Relaxed structures: ZrTi7N4

One point defect at a time was put into ZrTi7N4: N vacancy (site 1 of 3); Ti vacancy (site 3 of 4). The perfect cell has 24 atoms. Its lattice was held, and the atoms relaxed.

A neutral N vacancy (site 1 of 3) in ZrTi7N4 (Amm2), 24-atom cell, relaxed in PBE (Quantum ESPRESSO):
{"group": "Imm2", "cell": {"a": 7.014, "b": 12.289, "c": 7.181}, "sites": [["N", "2a", 0, 0, 0.5018], ["N", "4d", 0, 0.1224, 0.0079], ["N", "4d", 0, 0.2478, 0.4873], ["N", "4d", 0, 0.3796, 0.0081], ["Ti", "2a", 0, 0, 0.203], ["Ti", "2a", 0, 0, 0.8017], ["Ti", "2b", 0, 0.5, 0.2071], ["Ti", "2b", 0, 0.5, 0.7968], ["Ti", "4d", 0, 0.2514, 0.2027], ["Ti", "8e", 0.2014, 0.1232, 0.4994], ["Ti", "8e", 0.2055, 0.373, 0.4988], ["Zr", "4d", 0, 0.2515, 0.7914]]}

A neutral Ti vacancy (site 3 of 4) in ZrTi7N4 (Amm2), 24-atom cell, relaxed in PBE (Quantum ESPRESSO):
{"group": "Imm2", "cell": {"a": 7.014, "b": 12.289, "c": 7.181}, "sites": [["N", "2a", 0, 0, 0.4935], ["N", "2b", 0, 0.5, 0.498], ["N", "4d", 0, 0.1218, 0.0027], ["N", "4d", 0, 0.2519, 0.4928], ["N", "4d", 0, 0.3739, 0.0192], ["Ti", "2a", 0, 0, 0.2009], ["Ti", "2a", 0, 0, 0.7939], ["Ti", "2b", 0, 0.5, 0.1922], ["Ti", "4d", 0, 0.2425, 0.2065], ["Ti", "8e", 0.2016, 0.3804, 0.4945], ["Ti", "8e", 0.2034, 0.1245, 0.5023], ["Zr", "4d", 0, 0.2524, 0.7967]]}
